Crystal record: WMoGe2Si2 (Amm2)

The starting structure is that of WSi2 (I4/mmm), with 1/2 of the W replaced by Mo and 1/2 of the Si replaced by Ge in one ordered arrangement.

How was it computed?
Structure relaxed by PBE in the program GPAW. Relaxed separately: the machine-learned potential PET-OMAD-S.

Computing times, on virtual CPUs of a shared server
Method | k-points | One run
PBE (GPAW) | 9×10×10 | 5 min on 2 CPUs
PET-OMAD-S | n/a | under 1 s on 1 CPU
One run is the wall time to compute the 6-atom cell from scratch, at fixed geometry with those k-points, plus any analysis of its bands, orbitals and charges, which differs between methods.

The density of states is a broadened average over interpolated bands, and can be 20% or more from the value at the Fermi level itself.

Where are the atoms?
The crystal is orthorhombic (Amm2). Its primitive cell in extended XYZ format, in Å:
6
Lattice="4.6401 0 0 0 2.3236 4.0381 0 -2.3236 4.0381" pbc="T T T"
Si 0 0 5.361
Si 2.32 0 6.757
Ge 0 0 2.711
Ge 2.32 0 1.324
Mo 0 0 8.039
W 2.32 0 4.075

What does the calculation predict?
Property | PBE | PET-OMAD-S
Formation energy (eV/atom) | −0.203 | −0.312
Volume per atom (Å³) | 14.51 | 14.09
Bulk modulus (GPa) | n/a | 194
Density of states at E_F (states/eV per atom) | 0.15 | n/a

It has no band gap in PBE, and the states at the Fermi level are mainly Mo d and W d.

What is known of its stability?
At 0 K, PET-OMAD-S finds no imaginary vibration in a supercell of 48 atoms.